Relaxed structures: Fe2RuPd2Ni3

Biaxial strain was applied to Fe2RuPd2Ni3 in the (010) plane. Positive strain is tensile. Indices refer to the conventional cell of the ordered crystal (Pmm2). On the tetragonal axes of the simpler crystal in which Ru and Pd aren't told apart, (010) is of the type {100}. The atoms and the rest of the lattice relaxed, so that the only stress is the imposed one.

Fe2RuPd2Ni3 (Pmm2), -1.5% biaxial strain in the (010) plane, spin-polarized, relaxed in PBE (VASP):
{"group": "Pmm2", "cell": {"a": 3.672, "b": 3.867, "c": 7.095}, "sites": [["Fe", "1a", 0, 0, 0.5119], ["Fe", "1a", 0, 0, 0.9867], ["Ni", "1b", 0, 0.5, 0.7619], ["Ni", "1c", 0.5, 0, 0.7597], ["Ni", "1d", 0.5, 0.5, 0.9873], ["Pd", "1b", 0, 0.5, 0.2384], ["Pd", "1d", 0.5, 0.5, 0.5152], ["Ru", "1c", 0.5, 0, 0.2389]]}

Fe2RuPd2Ni3 (Pmm2), -0.75% biaxial strain in the (010) plane, spin-polarized, relaxed in PBE (VASP):
{"group": "Pmm2", "cell": {"a": 3.7, "b": 3.837, "c": 7.149}, "sites": [["Fe", "1a", 0, 0, 0.5119], ["Fe", "1a", 0, 0, 0.9868], ["Ni", "1b", 0, 0.5, 0.7614], ["Ni", "1c", 0.5, 0, 0.76], ["Ni", "1d", 0.5, 0.5, 0.9878], ["Pd", "1b", 0, 0.5, 0.2389], ["Pd", "1d", 0.5, 0.5, 0.5149], ["Ru", "1c", 0.5, 0, 0.2383]]}

Fe2RuPd2Ni3 (Pmm2), +0.75% biaxial strain in the (010) plane, spin-polarized, relaxed in PBE (VASP):
{"group": "Pmm2", "cell": {"a": 3.756, "b": 3.776, "c": 7.257}, "sites": [["Fe", "1a", 0, 0, 0.5118], ["Fe", "1a", 0, 0, 0.987], ["Ni", "1b", 0, 0.5, 0.7604], ["Ni", "1c", 0.5, 0, 0.7608], ["Ni", "1d", 0.5, 0.5, 0.9887], ["Pd", "1b", 0, 0.5, 0.2398], ["Pd", "1d", 0.5, 0.5, 0.5143], ["Ru", "1c", 0.5, 0, 0.2372]]}

Fe2RuPd2Ni3 (Pmm2), +1.5% biaxial strain in the (010) plane, spin-polarized, relaxed in PBE (VASP):
{"group": "Pmm2", "cell": {"a": 3.745, "b": 3.784, "c": 7.312}, "sites": [["Fe", "1a", 0, 0, 0.0129], ["Fe", "1a", 0, 0, 0.4882], ["Ni", "1b", 0, 0.5, 0.2389], ["Ni", "1c", 0.5, 0, 0.24], ["Ni", "1d", 0.5, 0.5, 0.0109], ["Pd", "1c", 0.5, 0, 0.7598], ["Pd", "1d", 0.5, 0.5, 0.4859], ["Ru", "1b", 0, 0.5, 0.7633]]}

Fe2RuPd2Ni3 (Pmm2), +1.5% biaxial strain in the (010) plane, other dimensions held, spin-polarized, relaxed in PBE (VASP):
{"group": "Pmm2", "cell": {"a": 3.784, "b": 3.806, "c": 7.312}, "sites": [["Fe", "1a", 0, 0, 0.5113], ["Fe", "1a", 0, 0, 0.9873], ["Ni", "1b", 0, 0.5, 0.7606], ["Ni", "1c", 0.5, 0, 0.7608], ["Ni", "1d", 0.5, 0.5, 0.989], ["Pd", "1b", 0, 0.5, 0.2398], ["Pd", "1d", 0.5, 0.5, 0.5143], ["Ru", "1c", 0.5, 0, 0.237]]}
